Relaxed structures: NiIn5

The crystal structure of NiIn5 was changed from Pmma to P4/mmm or I4/mcm. The composition was held, and the atoms and the lattice relaxed within each structure's symmetry.

NiIn5 (Pmma), unstable to distortion according to a learned potential, relaxed in PBEsol (VASP):
{"group": "Pmma", "cell": {"a": 8.653, "b": 4.2, "c": 7.202}, "sites": [["In", "2a", 0, 0, 0], ["In", "2e", 0.25, 0, 0.5685], ["In", "2f", 0.25, 0.5, 0.9057], ["In", "4j", 0.0675, 0.5, 0.3116], ["Ni", "2e", 0.25, 0, 0.1958]]}

NiIn5 (Pmma), unstable to distortion according to a learned potential, relaxed in WC (SIESTA):
{"group": "Pmma", "cell": {"a": 8.67, "b": 4.216, "c": 7.239}, "sites": [["In", "2a", 0, 0, 0], ["In", "2e", 0.25, 0, 0.5696], ["In", "2f", 0.25, 0.5, 0.9044], ["In", "4j", 0.0669, 0.5, 0.3118], ["Ni", "2e", 0.25, 0, 0.1973]]}

NiIn5 (P4/mmm), unstable to distortion according to a learned potential, relaxed in PBEsol (VASP):
{"group": "P4/mmm", "cell": {"a": 3.112, "c": 13.603}, "sites": [["In", "1d", 0.5, 0.5, 0.5], ["In", "2g", 0, 0, 0.3064], ["In", "2h", 0.5, 0.5, 0.1158], ["Ni", "1a", 0, 0, 0]]}

NiIn5 (P4/mmm), unstable to distortion according to a learned potential, relaxed in WC (SIESTA):
{"group": "P4/mmm", "cell": {"a": 3.129, "c": 13.606}, "sites": [["In", "1d", 0.5, 0.5, 0.5], ["In", "2g", 0, 0, 0.3061], ["In", "2h", 0.5, 0.5, 0.117], ["Ni", "1a", 0, 0, 0]]}

NiIn5 (I4/mcm), relaxed in PBEsol (VASP):
{"group": "I4/mcm", "cell": {"a": 6.895, "c": 10.937}, "sites": [["In", "4c", 0, 0, 0], ["In", "16l", 0.1547, 0.3453, 0.3562], ["Ni", "4a", 0, 0, 0.25]]}

NiIn5 (I4/mcm), relaxed in WC (SIESTA):
{"group": "I4/mcm", "cell": {"a": 6.947, "c": 10.916}, "sites": [["In", "4c", 0, 0, 0], ["In", "16l", 0.154, 0.346, 0.3566], ["Ni", "4a", 0, 0, 0.25]]}
